Relaxed structures: ZrCoSi

Films of ZrCoSi with (010) faces were cut to different thicknesses. Each has the bulk's composition, and bare surfaces. Indices refer to the conventional cell of the ordered crystal (P21/m). The in-plane lattice was held at the bulk's, and all atoms relaxed.

ZrCoSi (P21/m), relaxed in PBEsol:
{"group": "P2_1/m", "cell": {"a": 6.323, "b": 3.774, "c": 10.854, "beta": 90.56}, "sites": [["Co", "2e", 0.0137, 0.75, 0.9092], ["Co", "2e", 0.1466, 0.75, 0.5428], ["Co", "2e", 0.3438, 0.25, 0.208], ["Si", "2e", 0.2156, 0.75, 0.0925], ["Si", "2e", 0.2181, 0.25, 0.4317], ["Si", "2e", 0.2815, 0.75, 0.7531], ["Zr", "2e", 0.0047, 0.75, 0.3012], ["Zr", "2e", 0.3356, 0.25, 0.9281], ["Zr", "2e", 0.4932, 0.25, 0.629]]}

The (010) surface of ZrCoSi (P21/m), 3.8 Å film, relaxed in r2SCAN:
18
Lattice="10.8564 -0.0467 0 -0.09 6.3379 0 0 0 14.8871" pbc="T T F"
Zr 2.804 6.186 5.677
Si 0.37 0.773 5.973
Zr 4.595 2.798 6.22
Zr 0.135 4.386 6.494
Co 2.156 2.089 6.795
Si 7.03 5.476 6.886
Co 9.276 0.161 7.071
Co 4.797 5.162 7.168
Si 8.071 2.122 7.336
Si 2.695 4.17 7.552
Co 5.969 1.13 7.719
Co 1.491 6.13 7.816
Si 3.736 0.815 8.001
Co 8.61 4.203 8.092
Zr 10.631 1.905 8.393
Zr 6.172 3.493 8.668
Si 10.396 5.519 8.914
Zr 7.962 0.105 9.21

The (010) surface of ZrCoSi (P21/m), 3.8 Å film, relaxed in PBEsol:
18
Lattice="10.8536 0.0009 0 -0.0623 6.3224 0 0 0 14.8871" pbc="T T F"
Zr 2.848 6.158 5.78
Si 0.394 0.776 6.061
Zr 4.561 2.789 6.254
Zr 0.264 4.343 6.512
Si 7.036 5.461 6.812
Co 2.133 2.113 6.909
Co 9.214 0.183 6.985
Si 8.039 2.152 7.214
Co 4.832 5.162 7.207
Co 5.959 1.161 7.68
Si 2.753 4.171 7.674
Co 1.577 6.14 7.902
Co 8.658 4.211 7.978
Si 3.755 0.862 8.075
Zr 10.528 1.98 8.375
Zr 6.23 3.534 8.633
Si 10.398 5.547 8.826
Zr 7.943 0.165 9.108

The (010) surface of ZrCoSi (P21/m), 5.7 Å film, relaxed in r2SCAN:
27
Lattice="10.8564 -0.0467 0 -0.09 6.3379 0 0 0 16.7742" pbc="T T F"
Si 8.077 1.812 6.385
Si 6.019 4.95 6.358
Zr 3.353 6.143 6.367
Si 1.156 1.323 6.501
Zr 3.876 3.039 6.485
Zr 0.738 4.276 6.53
Co 5.894 0.925 6.629
Co 9.884 0.305 6.701
Co 8.407 4.148 6.917
Si 4.572 1.262 8.387
Zr 10.084 2.132 8.387
Co 2.306 2.156 8.387
Zr 6.675 3.108 8.387
Si 2.649 4.507 8.387
Si 9.866 5.066 8.387
Co 4.802 5.315 8.387
Co 1.016 6.19 8.387
Zr 7.434 6.249 8.387
Co 8.407 4.148 9.858
Co 9.884 0.305 10.074
Co 5.894 0.925 10.146
Zr 0.738 4.276 10.244
Si 1.156 1.323 10.273
Zr 3.876 3.039 10.289
Si 8.077 1.812 10.39
Si 6.019 4.95 10.416
Zr 3.353 6.143 10.407

The (010) surface of ZrCoSi (P21/m), 5.7 Å film, relaxed in PBEsol:
27
Lattice="10.8536 0.0009 0 -0.0623 6.3224 0 0 0 16.7742" pbc="T T F"
Si 8.085 1.836 6.41
Si 6.057 4.964 6.374
Zr 3.37 6.163 6.41
Si 1.138 1.337 6.529
Zr 3.912 3.066 6.508
Zr 0.772 4.261 6.549
Co 5.904 0.947 6.631
Co 9.87 0.324 6.74
Co 8.391 4.174 6.913
Si 4.585 1.289 8.387
Co 2.316 2.164 8.387
Zr 10.086 2.196 8.387
Zr 6.673 3.126 8.387
Si 2.669 4.507 8.387
Si 9.892 5.053 8.387
Co 4.832 5.315 8.387
Co 1.043 6.186 8.387
Zr 7.478 6.263 8.387
Co 8.391 4.174 9.862
Co 9.87 0.324 10.034
Co 5.904 0.947 10.143
Si 1.138 1.337 10.245
Zr 0.772 4.261 10.226
Zr 3.912 3.066 10.266
Si 8.085 1.836 10.364
Si 6.057 4.964 10.401
Zr 3.37 6.163 10.364

The (010) surface of ZrCoSi (P21/m), 7.5 Å film, relaxed in r2SCAN:
36
Lattice="10.8564 -0.0467 0 -0.09 6.3379 0 0 0 18.6614" pbc="T T F"
Si 8.08 1.768 6.282
Si 6.056 4.999 6.286
Zr 3.388 6.191 6.416
Si 1.083 1.142 6.469
Zr 3.896 3.093 6.536
Zr 0.706 4.488 6.52
Co 5.922 0.946 6.602
Co 9.811 0.168 6.742
Co 8.415 4.135 6.736
Co 2.234 2.158 8.249
Zr 7.551 -0.013 8.305
Zr 10.052 2.087 8.273
Zr 6.818 3.153 8.311
Co 4.884 5.37 8.34
Si 4.665 1.343 8.395
Si 2.621 4.518 8.411
Co 0.886 6.162 8.409
Si 9.723 4.891 8.459
Si 1.043 1.4 10.203
Co 9.88 0.129 10.252
Co 5.883 0.921 10.321
Si 8.146 1.773 10.25
Si 6.102 4.948 10.266
Zr 3.948 3.139 10.351
Co 8.532 4.134 10.412
Zr 0.714 4.204 10.388
Zr 3.216 6.304 10.356
Co 2.352 2.156 11.926
Co 0.955 6.124 11.92
Zr 10.06 1.803 12.141
Zr 6.871 3.198 12.126
Co 4.844 5.346 12.06
Zr 7.379 0.1 12.245
Si 9.683 5.149 12.192
Si 4.711 1.292 12.376
Si 2.686 4.523 12.38

The (010) surface of ZrCoSi (P21/m), 7.5 Å film, relaxed in PBEsol:
36
Lattice="10.8536 0.0009 0 -0.0623 6.3224 0 0 0 18.6614" pbc="T T F"
Si 8.088 1.789 6.319
Si 6.092 5.009 6.315
Si 1.065 1.17 6.51
Zr 3.396 6.207 6.46
Co 5.919 0.973 6.621
Zr 3.931 3.116 6.567
Zr 0.736 4.442 6.576
Co 9.799 0.189 6.789
Co 8.423 4.155 6.768
Zr 7.563 0 8.315
Co 2.257 2.17 8.261
Zr 10.041 2.151 8.29
Zr 6.798 3.157 8.313
Co 4.901 5.364 8.341
Si 4.658 1.358 8.414
Si 2.65 4.525 8.429
Co 0.925 6.163 8.423
Si 9.761 4.906 8.482
Co 9.867 0.16 10.239
Si 1.03 1.417 10.179
Si 8.141 1.798 10.233
Si 6.133 4.965 10.248
Zr 3.29 0.001 10.347
Co 5.89 0.96 10.321
Zr 3.993 3.166 10.348
Zr 0.751 4.173 10.372
Co 8.535 4.154 10.4
Co 2.368 2.168 11.893
Co 0.992 6.135 11.872
Co 4.872 5.35 12.04
Zr 10.055 1.881 12.086
Zr 6.86 3.207 12.094
Zr 7.395 0.116 12.201
Si 9.726 5.153 12.151
Si 4.7 1.314 12.347
Si 2.703 4.534 12.342
